Relaxed structures: Sr2RhFeSi2

In Sr2RhFeSi2, every Si atom was replaced by Ge or Sn. Each began in the structure of Sr2RhFeSi2, and the atoms and the lattice relaxed within its symmetry.

Sr2RhFeSi2 (P-4m2), relaxed in PBEsol (VASP):
{"group": "P-4m2", "cell": {"a": 4.062, "c": 8.36}, "sites": [["Fe", "1a", 0, 0, 0], ["Rh", "1b", 0.5, 0.5, 0], ["Si", "2g", 0, 0.5, 0.8659], ["Sr", "2g", 0, 0.5, 0.3034]]}

Sr2RhFeSi2 (P-4m2), relaxed in GAM (VASP):
{"group": "P-4m2", "cell": {"a": 4.101, "c": 8.514}, "sites": [["Fe", "1a", 0, 0, 0], ["Rh", "1b", 0.5, 0.5, 0], ["Si", "2g", 0, 0.5, 0.8708], ["Sr", "2g", 0, 0.5, 0.2984]]}

Sr2RhFeGe2 (P-4m2), relaxed in GAM (VASP):
{"group": "P-4m2", "cell": {"a": 4.267, "c": 8.112}, "sites": [["Fe", "1a", 0, 0, 0], ["Ge", "2g", 0, 0.5, 0.8486], ["Rh", "1b", 0.5, 0.5, 0], ["Sr", "2g", 0, 0.5, 0.2989]]}

Sr2RhFeGe2 (P-4m2), held on the lattice of Sr2RhFeSi2, spin-polarized, relaxed in PBEsol (VASP):
{"group": "P-4m2", "cell": {"a": 4.062, "c": 8.357}, "sites": [["Fe", "1a", 0, 0, 0], ["Ge", "2g", 0, 0.5, 0.8452], ["Rh", "1b", 0.5, 0.5, 0], ["Sr", "2g", 0, 0.5, 0.3096]]}

Sr2RhFeGe2 (P-4m2), held on the lattice of Sr2RhFeSi2, spin-polarized, relaxed in GAM (VASP) (doubtful):
{"group": "P-4m2", "cell": {"a": 4.101, "c": 8.514}, "sites": [["Fe", "1a", 0, 0, 0], ["Ge", "2g", 0, 0.5, 0.8285], ["Rh", "1b", 0.5, 0.5, 0], ["Sr", "2g", 0, 0.5, 0.3187]]}
